Relaxed structures: HfZrTiN3

In HfZrTiN3, one Zr atom in 4 was replaced by Na, Sc or Bi. All runs used one cell of 24 atoms, in which the atoms and the lattice relaxed.

Na substituting for Zr in HfZrTiN3 (P3m1), 1 in 4, relaxed in PBE (VASP):
{"group": "P3m1", "cell": {"a": 6.329, "c": 7.71}, "sites": [["Hf", "1c", "2/3", "1/3", 0.5158], ["Hf", "3d", 0.1657, 0.3314, 0.5046], ["N", "1a", 0, 0, 0.6731], ["N", "1b", "1/3", "2/3", 0.3393], ["N", "1c", "2/3", "1/3", 0.984], ["N", "3d", 0.0021, 0.501, 0.6735], ["N", "3d", 0.1696, 0.3391, 0.9835], ["N", "3d", 0.343, 0.1715, 0.3445], ["Na", "1a", 0, 0, 0.1632], ["Ti", "1b", "1/3", "2/3", 0.8242], ["Ti", "3d", 0.3255, 0.1628, 0.8387], ["Zr", "3d", 0.0014, 0.5007, 0.1555]]}

Sc substituting for Zr in HfZrTiN3 (P3m1), 1 in 4, relaxed in PBE (VASP):
{"group": "P3m1", "cell": {"a": 6.332, "c": 7.681}, "sites": [["Hf", "1c", "2/3", "1/3", 0.5102], ["Hf", "3d", 0.1665, 0.333, 0.5075], ["N", "1a", 0, 0, 0.6735], ["N", "1b", "1/3", "2/3", 0.3401], ["N", "1c", "2/3", "1/3", 0.9843], ["N", "3d", 0.0001, 0.5, 0.6738], ["N", "3d", 0.1648, 0.3296, 0.9875], ["N", "3d", 0.3323, 0.1661, 0.3388], ["Sc", "1a", 0, 0, 0.1587], ["Ti", "1b", "1/3", "2/3", 0.8319], ["Ti", "3d", 0.3311, 0.1656, 0.836], ["Zr", "3d", 0.0008, 0.5004, 0.1567]]}

Bi substituting for Zr in HfZrTiN3 (P3m1), 1 in 4, relaxed in PBE (VASP):
{"group": "P3m1", "cell": {"a": 6.408, "c": 7.803}, "sites": [["Bi", "1a", 0, 0, 0.1448], ["Hf", "1c", "2/3", "1/3", 0.5161], ["Hf", "3d", 0.1678, 0.3357, 0.5112], ["N", "1a", 0, 0, 0.6738], ["N", "1b", "1/3", "2/3", 0.3396], ["N", "1c", "2/3", "1/3", 0.9882], ["N", "3d", 0.0008, 0.5004, 0.6731], ["N", "3d", 0.1765, 0.353, 0.9789], ["N", "3d", 0.3414, 0.1707, 0.3502], ["Ti", "1b", "1/3", "2/3", 0.8259], ["Ti", "3d", 0.3534, 0.1767, 0.8301], ["Zr", "3d", 0.5013, 0.0026, 0.1604]]}

Bi substituting for Zr in HfZrTiN3 (P3m1), 1 in 4, relaxed in r2SCAN (VASP):
{"group": "P3m1", "cell": {"a": 6.381, "c": 7.789}, "sites": [["Bi", "1a", 0, 0, 0.1424], ["Hf", "1c", "2/3", "1/3", 0.5169], ["Hf", "3d", 0.1676, 0.3353, 0.5109], ["N", "1a", 0, 0, 0.6728], ["N", "1b", "1/3", "2/3", 0.3408], ["N", "1c", "2/3", "1/3", 0.9873], ["N", "3d", 0.0017, 0.5009, 0.6721], ["N", "3d", 0.1766, 0.3533, 0.9791], ["N", "3d", 0.3408, 0.1704, 0.3515], ["Ti", "1b", "1/3", "2/3", 0.8256], ["Ti", "3d", 0.3539, 0.1769, 0.8302], ["Zr", "3d", 0.502, 0.004, 0.1609]]}
